Relaxed structures: CrFeHgZn

Hydrostatic pressure was applied to CrFeHgZn. The atoms and the lattice relaxed at each pressure.

CrFeHgZn (P4mm), at 2 GPa, spin-polarized, not the ground state, relaxed in PBEsol (GPAW):
{"group": "P4mm", "cell": {"a": 3.089, "c": 6.058}, "sites": [["Cr", "1a", 0, 0, 0.9725], ["Fe", "1a", 0, 0, 0.531], ["Hg", "1b", 0.5, 0.5, 0.2554], ["Zn", "1b", 0.5, 0.5, 0.741]]}

CrFeHgZn (P4mm), at 4 GPa, spin-polarized, not the ground state, relaxed in PBEsol (GPAW):
{"group": "P4mm", "cell": {"a": 3.078, "c": 6.009}, "sites": [["Cr", "1a", 0, 0, 0.9726], ["Fe", "1a", 0, 0, 0.531], ["Hg", "1b", 0.5, 0.5, 0.2553], ["Zn", "1b", 0.5, 0.5, 0.7411]]}

CrFeHgZn (P4mm), at 6 GPa, spin-polarized, not the ground state, relaxed in PBEsol (GPAW):
{"group": "P4mm", "cell": {"a": 3.067, "c": 5.962}, "sites": [["Cr", "1a", 0, 0, 0.9726], ["Fe", "1a", 0, 0, 0.531], ["Hg", "1b", 0.5, 0.5, 0.2551], ["Zn", "1b", 0.5, 0.5, 0.7412]]}

CrFeHgZn (P4mm), at 8 GPa, spin-polarized, not the ground state, relaxed in PBEsol (GPAW):
{"group": "P4mm", "cell": {"a": 3.057, "c": 5.922}, "sites": [["Cr", "1a", 0, 0, 0.9727], ["Fe", "1a", 0, 0, 0.531], ["Hg", "1b", 0.5, 0.5, 0.255], ["Zn", "1b", 0.5, 0.5, 0.7414]]}
